Relaxed structures: InTe

A second layer was laid on a sheet of InTe, in different stackings. The atoms and the in-plane lattice relaxed, and the threefold axis kept the layers from sliding.

A sheet of InTe, relaxed in PBE+D3(BJ) (Quantum ESPRESSO):
4
Lattice="4.3053 0 0 -2.1526 3.7285 0 0 0 18.5866" pbc="T T F"
Te 0 2.486 6.489
In 0 0 7.902
In 0 0 10.689
Te 0 2.486 12.101

A sheet of InTe, relaxed in r2SCAN+D4 (VASP):
4
Lattice="4.316 0 0 -2.158 3.7378 0 0 0 18.5866" pbc="T T F"
Te 0 2.492 6.521
In 0 0 7.903
In 0 0 10.688
Te 0 2.492 12.069

A sheet of InTe, two layers, parallel, Te over Te, relaxed in PBE+D3(BJ) (Quantum ESPRESSO):
8
Lattice="4.2992 0 0 -2.1496 3.7232 0 0 0 27.7847" pbc="T T F"
Te 0 0 6.258
In 2.15 1.241 7.674
In 2.15 1.241 10.46
Te 0 0 11.877
Te 0 0 15.908
In 2.15 1.241 17.325
In 2.15 1.241 20.111
Te 0 0 21.527

A sheet of InTe, two layers, parallel, Te over a hollow, relaxed in PBE+D3(BJ) (Quantum ESPRESSO):
8
Lattice="4.3095 0 0 -2.1547 3.7321 0 0 0 27.0847" pbc="T T F"
Te 0 0 6.391
In 2.155 1.244 7.801
In 2.155 1.244 10.587
Te 0 0 11.992
Te 0 2.488 15.088
In 0 0 16.499
In 0 0 19.286
Te 0 2.488 20.695

A sheet of InTe, two layers, turned 180°, Te over In, relaxed in PBE+D3(BJ) (Quantum ESPRESSO):
8
Lattice="4.3041 0 0 -2.1521 3.7275 0 0 0 27.0847" pbc="T T F"
Te 0 0 6.334
In 2.152 1.242 7.746
In 2.152 1.242 10.535
Te 0 0 11.948
Te 2.152 1.242 15.137
In 0 0 16.55
In 0 0 19.338
Te 2.152 1.242 20.751

A sheet of InTe, two layers, turned 180°, Te over Te, relaxed in PBE+D3(BJ) (Quantum ESPRESSO):
8
Lattice="4.2991 0 0 -2.1495 3.7231 0 0 0 27.7847" pbc="T T F"
Te 0 0 6.259
In 2.15 1.241 7.674
In 2.15 1.241 10.46
Te 0 0 11.877
Te 0 0 15.908
In 0 2.482 17.324
In 0 2.482 20.11
Te 0 0 21.526

A sheet of InTe, two layers, turned 180°, Te over Te, relaxed in r2SCAN+D4 (VASP):
8
Lattice="4.3141 0 0 -2.157 3.7361 0 0 0 27.7847" pbc="T T F"
Te 0 0 6.193
In 2.157 1.245 7.576
In 2.157 1.245 10.36
Te 0 0 11.743
Te 0 0 16.041
In 0 2.491 17.425
In 0 2.491 20.209
Te 0 0 21.591
